Relaxed structures: URh2Ge2

A uniaxial stress strained URh2Ge2 along [100]. Positive strain is tensile. The atoms and the rest of the lattice relaxed, so that the only stress is the imposed one.

URh2Ge2 (I4/mmm), spin-polarized, relaxed in PBEsol:
{"group": "I4/mmm", "cell": {"a": 4.035, "c": 10.349}, "sites": [["Ge", "4e", 0, 0, 0.3825], ["Rh", "4d", 0, 0.5, 0.25], ["U", "2a", 0, 0, 0]]}

URh2Ge2 (I4/mmm), spin-polarized, relaxed in LDA:
{"group": "I4/mmm", "cell": {"a": 4.001, "c": 10.276}, "sites": [["Ge", "4e", 0, 0, 0.3828], ["Rh", "4d", 0, 0.5, 0.25], ["U", "2a", 0, 0, 0]]}

URh2Ge2 (I4/mmm), +0.8% uniaxial strain along [100], spin-polarized, relaxed in PBEsol:
{"group": "Immm", "cell": {"a": 4.017, "b": 4.067, "c": 10.332}, "sites": [["Ge", "4i", 0, 0, 0.3824], ["Rh", "4j", 0, 0.5, 0.2512], ["U", "2a", 0, 0, 0]]}

URh2Ge2 (I4/mmm), +0.8% uniaxial strain along [100], spin-polarized, relaxed in LDA:
{"group": "Immm", "cell": {"a": 3.985, "b": 4.033, "c": 10.259}, "sites": [["Ge", "4i", 0, 0, 0.3826], ["Rh", "4j", 0, 0.5, 0.2511], ["U", "2a", 0, 0, 0]]}

URh2Ge2 (I4/mmm), +1.6% uniaxial strain along [100], spin-polarized, relaxed in PBEsol:
{"group": "Immm", "cell": {"a": 4.001, "b": 4.1, "c": 10.314}, "sites": [["Ge", "4i", 0, 0, 0.3823], ["Rh", "4j", 0, 0.5, 0.2523], ["U", "2a", 0, 0, 0]]}

URh2Ge2 (I4/mmm), +1.6% uniaxial strain along [100], spin-polarized, relaxed in LDA:
{"group": "Immm", "cell": {"a": 3.969, "b": 4.065, "c": 10.241}, "sites": [["Ge", "4i", 0, 0, 0.3825], ["Rh", "4j", 0, 0.5, 0.2523], ["U", "2a", 0, 0, 0]]}

URh2Ge2 (I4/mmm), +2.4% uniaxial strain along [100], spin-polarized, relaxed in PBEsol:
{"group": "Immm", "cell": {"a": 3.986, "b": 4.132, "c": 10.295}, "sites": [["Ge", "4i", 0, 0, 0.3821], ["Rh", "4j", 0, 0.5, 0.2535], ["U", "2a", 0, 0, 0]]}

URh2Ge2 (I4/mmm), +2.4% uniaxial strain along [100], spin-polarized, relaxed in LDA:
{"group": "Immm", "cell": {"a": 3.954, "b": 4.097, "c": 10.223}, "sites": [["Ge", "4i", 0, 0, 0.3824], ["Rh", "4j", 0, 0.5, 0.2534], ["U", "2a", 0, 0, 0]]}

URh2Ge2 (I4/mmm), +2.4% uniaxial strain along [100], other dimensions held, spin-polarized, relaxed in PBEsol:
{"group": "Immm", "cell": {"a": 4.035, "b": 4.132, "c": 10.349}, "sites": [["Ge", "4i", 0, 0, 0.3814], ["Rh", "4j", 0, 0.5, 0.2522], ["U", "2a", 0, 0, 0]]}

URh2Ge2 (I4/mmm), +2.4% uniaxial strain along [100], other dimensions held, spin-polarized, relaxed in LDA:
{"group": "Immm", "cell": {"a": 4.001, "b": 4.097, "c": 10.277}, "sites": [["Ge", "4i", 0, 0, 0.3817], ["Rh", "4j", 0, 0.5, 0.2523], ["U", "2a", 0, 0, 0]]}
